Tetragonal Cs2HgGeBr6 from first principles

Cs2HgGeBr6 was derived from CsSnBr3 (Pm-3m) by making a 2 + 2 superlattice of Sn and Ge (001) planes (on the ordered crystal's own axes), then replacing Sn by Hg.

Method
GPAW relaxed the cell in PBEsol, with GPAW's PBE PAW data sets, plane waves to 550 eV, Gaussian smearing of 0.1 eV. A copy was also relaxed with the machine-learned potential PET-MAD-S 1.6.

Computing times, on virtual CPUs of a shared server
Method | k-points | One run
PBEsol (GPAW) | 6×6×2 | 3.7 min on 8 CPUs
r2SCAN+D3(BJ) (VASP) | 6×6×2 | not given
PET-MAD-S 1.6 | n/a | under 1 s on 1 CPU
One run is the wall time to compute the 20-atom cell from scratch, at fixed geometry with those k-points, plus any analysis of its bands, orbitals and charges, which differs between methods.

A machine-learned potential finds that this structure, once disturbed, distorts and gains at least 18 meV per atom. The density of states is a broadened average over interpolated bands, and can be 20% or more from the value at the Fermi level itself. The orbitals' densities at the program's own Fermi level add up to more than the PBEsol density of states. Two such values in three are over 10% too low, and some by half. The formation energy's elemental references include the Br2 molecule.

Properties
Method | Formation energy (eV/atom) | Volume per atom (Å³) | Density of states within 0.4 eV of E_F (states/eV per atom)
PBEsol | −1.226 | 33.42 | 0.07
PET-MAD-S 1.6 | −1.327 | 34.61 | n/a

It has no band gap in PBEsol.

Stability
At 0 K, PET-MAD-S 1.6 finds it unstable, with imaginary vibration at the zone centre (down to 102i cm⁻¹).

Structure
The crystal is tetragonal (P4/mmm). Its primitive cell in POSCAR format:
Cs2HgGeBr6
1.0
5.4906 0 0
0 0 -5.4906
0 22.1711 0
Br Ge Hg Cs
12 2 2 4
Direct
0.5 0 0.1269
0.5 0 0.3731
0.5 0 0.6209
0.5 0 0.8791
0.5 0.5 0.0066
0.5 0.5 0.25
0.5 0.5 0.4934
0.5 0.5 0.75
0 0.5 0.1269
0 0.5 0.3731
0 0.5 0.6209
0 0.5 0.8791
0.5 0.5 0.1262
0.5 0.5 0.3738
0.5 0.5 0.6243
0.5 0.5 0.8757
0 0 0.0002
0 0 0.25
0 0 0.4998
0 0 0.75